Relaxed structures: BaSrPt2Sb6

Films of BaSrPt2Sb6 with (110) faces were cut to different thicknesses. Each has the bulk's composition, and bare surfaces. Indices refer to the conventional cell of the ordered crystal (Amm2). On the tetragonal axes of the simpler crystal in which Sr and Ba aren't told apart, (110) is of the type {100}. The in-plane lattice was held at the bulk's, and all atoms relaxed.

The (110) surface of BaSrPt2Sb6 (Amm2), 5.3 Å film, relaxed in PBE:
20
Lattice="10.5799 0 0 0 10.0898 0 0 0 15.7053" pbc="T T F"
Sb 0.002 6.303 5.955
Sb 5.268 6.255 6.028
Sb 2.631 4.837 6.151
Sb 7.928 4.892 6.201
Ba 7.891 9.364 6.538
Sr 2.667 9.414 6.896
Sb 5.262 1.612 7.124
Sb 0.005 1.546 7.156
Pt 7.957 2.528 7.427
Pt 2.606 2.51 7.453
Pt 0.021 7.555 8.252
Pt 5.25 7.573 8.278
Sb 2.622 6.591 8.55
Sb 7.945 6.657 8.581
Sr 10.54 4.369 8.81
Ba 5.316 4.319 9.167
Sb 5.279 9.937 9.504
Sb 10.576 9.882 9.554
Sb 7.939 1.21 9.677
Sb 2.625 1.258 9.75

The (110) surface of BaSrPt2Sb6 (Amm2), 8.0 Å film, relaxed in PBE:
30
Lattice="10.5799 0 0 0 10.0898 0 0 0 18.359" pbc="T T F"
Sb 7.91 5.143 6.319
Sb 2.645 5.06 6.399
Sb 5.275 1.619 6.569
Sb 10.572 1.669 6.615
Sb 0.049 6.571 6.573
Sb 5.218 6.619 6.567
Ba 7.932 9.028 6.696
Pt 2.642 2.473 6.911
Pt 7.919 2.577 6.923
Sr 2.64 9.018 6.922
Sb 7.928 6.402 9.145
Sb 2.624 1.333 9.202
Sb 7.932 1.333 9.157
Ba 5.278 4.03 9.179
Sr 10.568 4.036 9.179
Sb 2.627 6.402 9.214
Pt 10.568 7.32 9.179
Pt 5.278 7.389 9.179
Sb 10.568 10.02 9.179
Sb 5.278 10.057 9.179
Pt 7.914 2.473 11.448
Pt 2.637 2.577 11.436
Sr 7.916 9.018 11.437
Sb 10.563 1.669 11.744
Ba 2.624 9.028 11.663
Sb 5.281 1.619 11.79
Sb 5.338 6.619 11.792
Sb 10.507 6.571 11.786
Sb 2.646 5.143 12.04
Sb 7.911 5.06 11.96

The (110) surface of BaSrPt2Sb6 (Amm2), 10.6 Å film, relaxed in PBE:
40
Lattice="10.5799 0 0 0 10.0898 0 0 0 21.0126" pbc="T T F"
Sb 2.623 5.018 6.232
Sb 7.92 5.104 6.241
Sb 0.008 1.597 6.508
Sb 5.235 1.63 6.506
Sb 0.038 6.596 6.495
Sb 5.214 6.567 6.496
Ba 7.887 9.186 6.645
Sr 2.662 9.191 6.873
Pt 2.599 2.432 6.979
Pt 7.969 2.542 7.061
Sr 10.484 3.986 8.912
Sb 2.63 6.405 8.935
Sb 7.909 6.475 8.922
Sb 5.253 0.062 9.108
Ba 5.319 3.943 9.133
Pt -0.001 7.365 9.101
Pt 5.245 7.464 9.06
Sb -0.001 10.081 9.123
Sb 7.944 1.377 9.409
Sb 2.588 1.503 9.423
Sb 10.541 6.422 11.603
Sb 5.318 6.548 11.59
Pt 7.906 2.321 11.912
Sb 7.906 5.036 11.89
Sb 2.652 5.107 11.904
Ba 2.586 8.988 11.879
Pt 2.66 2.419 11.953
Sb 5.275 1.36 12.078
Sb 10.575 1.43 12.091
Sr 8.001 9.031 12.101
Pt 5.306 7.477 14.034
Pt 10.516 7.587 13.952
Sr 5.243 4.146 14.14
Ba 0.018 4.141 14.367
Sb 2.691 1.522 14.516
Sb 7.867 1.551 14.518
Sb 7.897 6.642 14.504
Sb 2.67 6.675 14.507
Sb 10.565 0.059 14.772
Sb 5.282 10.063 14.78
